Relaxed structures: BiPO4

Biaxial strain was applied to BiPO4 in the (010) plane. Positive strain is tensile. The atoms and the rest of the lattice relaxed, so that the only stress is the imposed one.

BiPO4 (Cmcm), +0.75% biaxial strain in the (010) plane, relaxed in PBEsol (Quantum ESPRESSO):
{"group": "Cmcm", "cell": {"a": 7.047, "b": 6.318, "c": 7.24}, "sites": [["Bi", "4c", 0, 0.1366, 0.75], ["O", "8f", 0, 0.1891, 0.0825], ["O", "8g", 0.1755, 0.489, 0.25], ["P", "4c", 0, 0.3437, 0.25]]}

BiPO4 (Cmcm), +1.5% biaxial strain in the (010) plane, relaxed in PBEsol (Quantum ESPRESSO):
{"group": "Cmcm", "cell": {"a": 7.1, "b": 6.295, "c": 7.293}, "sites": [["Bi", "4c", 0, 0.1361, 0.75], ["O", "8f", 0, 0.1884, 0.0834], ["O", "8g", 0.1748, 0.4888, 0.25], ["P", "4c", 0, 0.3435, 0.25]]}

BiPO4 (Cmcm), +2.25% biaxial strain in the (010) plane, relaxed in PBEsol (Quantum ESPRESSO):
{"group": "Cmcm", "cell": {"a": 7.152, "b": 6.273, "c": 7.347}, "sites": [["Bi", "4c", 0, 0.1357, 0.75], ["O", "8f", 0, 0.1878, 0.0843], ["O", "8g", 0.174, 0.4888, 0.25], ["P", "4c", 0, 0.3436, 0.25]]}

BiPO4 (Cmcm), +2.25% biaxial strain in the (010) plane, other dimensions held, relaxed in PBEsol (Quantum ESPRESSO):
{"group": "Cmcm", "cell": {"a": 7.152, "b": 6.34, "c": 7.347}, "sites": [["Bi", "4c", 0, 0.1339, 0.75], ["O", "8f", 0, 0.1856, 0.0847], ["O", "8g", 0.174, 0.4845, 0.25], ["P", "4c", 0, 0.3411, 0.25]]}
